Relaxed structures: Sc3In2Se6

Films of Sc3In2Se6 with (010) faces were cut to different thicknesses. Each has the bulk's composition, and bare surfaces. Indices refer to the conventional cell of the ordered crystal (C2/m). The in-plane lattice was held at the bulk's, and all atoms relaxed.

Sc3In2Se6 (C2/m), relaxed in PBEsol:
{"group": "C2/m", "cell": {"a": 6.658, "b": 11.522, "c": 7.429, "beta": 107.5}, "sites": [["In", "4h", 0, 0.1663, 0.5], ["Sc", "2a", 0, 0, 0], ["Sc", "4g", 0, 0.3322, 0], ["Se", "4i", 0.2417, 0.5, 0.2132], ["Se", "8j", 0.2377, 0.1682, 0.2167]]}

The (010) surface of Sc3In2Se6 (C2/m), 5.8 Å film, relaxed in r2SCAN:
11
Lattice="7.4923 -0.0173 0 -2.0335 6.4513 0 0 0 16.8751" pbc="T T F"
In 2.729 3.217 6.17
Se 5.654 1.677 6.324
Se -0.195 4.757 6.324
Sc 0 0 6.785
Se 1.261 1.633 8.438
Sc -1.017 3.226 8.438
Se 4.198 4.801 8.438
Sc 0 0 10.09
Se 5.654 1.677 10.551
Se -0.195 4.757 10.551
In 2.729 3.217 10.705

The (010) surface of Sc3In2Se6 (C2/m), 5.8 Å film, relaxed in PBEsol:
11
Lattice="7.429 0 0 -2.0017 6.3504 0 0 0 16.8751" pbc="T T F"
In 2.714 3.175 6.229
Se 5.603 1.695 6.329
Se -0.176 4.655 6.329
Sc 0 0 6.786
Se 1.258 1.597 8.438
Sc -1.001 3.175 8.438
Se 4.169 4.753 8.438
Sc 0 0 10.089
Se 5.603 1.695 10.546
Se -0.176 4.655 10.546
In 2.714 3.175 10.646

The (010) surface of Sc3In2Se6 (C2/m), 11.5 Å film, relaxed in r2SCAN:
22
Lattice="7.4923 -0.0173 0 -2.0335 6.4513 0 0 0 22.636" pbc="T T F"
In 2.729 3.217 6.191
Se 5.561 1.53 6.296
Se -0.102 4.904 6.296
Sc 0 0 6.827
Sc -1.017 3.226 8.037
Se 1.149 1.648 8.483
Se 4.31 4.786 8.483
Sc 0 0 10.41
Se 5.298 1.677 10.379
Se 0.161 4.757 10.379
In 2.729 3.217 10.474
In 3.746 -0.009 12.162
Sc -1.017 3.226 12.226
Se 1.178 1.531 12.257
Se 4.281 4.903 12.257
Se 5.327 1.56 14.153
Se 0.132 4.874 14.153
Sc 0 0 14.599
Sc -1.017 3.226 15.809
Se 0.914 1.678 16.34
Se 4.544 4.756 16.34
In 3.746 -0.009 16.445

The (010) surface of Sc3In2Se6 (C2/m), 11.5 Å film, relaxed in PBEsol:
22
Lattice="7.429 0 0 -2.0017 6.3504 0 0 0 22.636" pbc="T T F"
In 2.714 3.175 6.329
Se 5.487 1.535 6.389
Se -0.06 4.816 6.389
Sc 0 0 6.869
Sc -1.001 3.175 8.134
Se 1.154 1.612 8.526
Se 4.273 4.739 8.526
Sc 0 0 10.427
Se 5.258 1.666 10.372
Se 0.169 4.685 10.372
In 2.714 3.175 10.489
In 3.714 0 12.147
Sc -1.001 3.175 12.209
Se 1.17 1.51 12.264
Se 4.257 4.841 12.264
Se 5.274 1.563 14.11
Se 0.154 4.787 14.11
Sc 0 0 14.502
Sc -1.001 3.175 15.767
Se 0.941 1.641 16.247
Se 4.487 4.71 16.247
In 3.714 0 16.307

The (010) surface of Sc3In2Se6 (C2/m), 17.3 Å film, relaxed in r2SCAN:
33
Lattice="7.4923 -0.0173 0 -2.0335 6.4513 0 0 0 28.397" pbc="T T F"
In 2.729 3.217 6.142
Se 5.555 1.538 6.261
Se -0.096 4.896 6.261
Sc 0 0 6.757
Sc -1.017 3.226 8.019
Se 1.141 1.63 8.43
Se 4.318 4.804 8.43
In 2.729 3.217 10.339
Sc 0 0 10.353
Se 5.326 1.686 10.353
Se 0.133 4.748 10.353
In 3.746 -0.009 12.171
Se 1.146 1.528 12.239
Sc -1.017 3.226 12.238
Se 4.313 4.906 12.239
Sc 0 0 14.198
Se 5.371 1.63 14.198
Se 0.088 4.804 14.198
In 3.746 -0.009 16.226
Se 1.146 1.528 16.158
Sc -1.017 3.226 16.159
Se 4.313 4.906 16.158
Sc 0 0 18.044
Se 5.326 1.686 18.044
Se 0.133 4.748 18.044
In 2.729 3.217 18.058
Se 1.141 1.63 19.967
Se 4.318 4.804 19.967
Sc -1.017 3.226 20.378
Sc 0 0 21.64
Se 5.555 1.538 22.136
Se -0.096 4.896 22.136
In 2.729 3.217 22.255

The (010) surface of Sc3In2Se6 (C2/m), 17.3 Å film, relaxed in PBEsol:
33
Lattice="7.429 0 0 -2.0017 6.3504 0 0 0 28.397" pbc="T T F"
In 2.714 3.175 6.324
Se 5.484 1.542 6.393
Se -0.056 4.808 6.393
Sc 0 0 6.843
Sc -1.001 3.175 8.157
Se 1.147 1.594 8.515
Se 4.28 4.756 8.515
Sc 0 0 10.414
Se 5.281 1.677 10.395
In 2.714 3.175 10.407
Se 0.146 4.673 10.395
In 3.714 0 12.213
Se 1.149 1.517 12.274
Sc -1.001 3.175 12.268
Se 4.278 4.833 12.274
Sc 0 0 14.198
Se 5.31 1.615 14.198
Se 0.117 4.736 14.198
Se 1.149 1.517 16.123
Sc -1.001 3.175 16.129
Se 4.278 4.833 16.123
In 3.714 0 16.184
Sc 0 0 17.983
Se 5.281 1.677 18.002
In 2.714 3.175 17.99
Se 0.146 4.673 18.002
Se 1.147 1.594 19.882
Se 4.28 4.756 19.882
Sc -1.001 3.175 20.24
Sc 0 0 21.554
Se 5.484 1.542 22.004
Se -0.056 4.808 22.004
In 2.714 3.175 22.073
